Crystal record: CSiO4 (Imm2)

This crystal was built from GeSiO4 (Imm2; itself made from SiO2 by substitution) by replacing Ge by C.

The geometry is from r2SCAN (VASP, 520 eV cutoff) under symmetry constraints. Single-point runs followed with the hybrid HSEsol (VASP). Values from PBEsol (GPAW) and the machine-learned potential MACE-MPA-0+D3(BJ) follow a separate relaxation.

Computing times, on virtual CPUs of a shared Intel Xeon server
Method | k-points | One run
r2SCAN (VASP) | 5×5×5 | not given
PBEsol (GPAW) | 5×5×5 | 4.2 min on 2 CPUs
TPSS (VASP) | 5×5×5 | not given
HSEsol (VASP) | 3×3×3 | not given
MACE-MPA-0+D3(BJ) | n/a | under 1 s on 1 CPU
One run is the wall time to compute the 12-atom cell from scratch, at fixed geometry with those k-points, plus any analysis of its bands, orbitals and charges, which differs between methods.

A machine-learned potential finds that this structure, once disturbed, distorts and gains at least 54 meV per atom. The formation energy's elemental references include diamond-cubic C.

Orthorhombic, Imm2 (No. 44), with a = 4.814 Å, b = 7.538 Å, c = 8.143 Å
O 8e (0.230, 0.194, 0.262), 2a (0, 0, 0.791), 4d (0, 0.275, 0.029), 2a (0, 0, 0.099)
Si 4d (0, 0.210, 0.835)
C 4d (0, 0.170, 0.168)

Si has 4 O at 1.60 to 1.65 Å; C has 4 O at 1.36 to 1.40 Å.

At 0 K, MACE-MPA-0+D3(BJ) finds it unstable, with imaginary vibration at the zone centre (down to 176i cm⁻¹).

Property | Method and value
Band gap (eV) | r2SCAN gives 6.06, HSEsol gives 7.33, PBEsol gives 5.33
Formation energy (eV/atom) | r2SCAN gives −1.886, PBEsol gives −1.780, MACE-MPA-0+D3(BJ) gives −1.890
Volume per atom (Å³) | r2SCAN gives 12.31, PBEsol gives 12.40, MACE-MPA-0+D3(BJ) gives 12.65
Harmonic-mean electron mass (m_e) | r2SCAN gives 0.660, PBEsol gives 0.687

In r2SCAN the gap is nearly direct; the valence edge is mainly O p.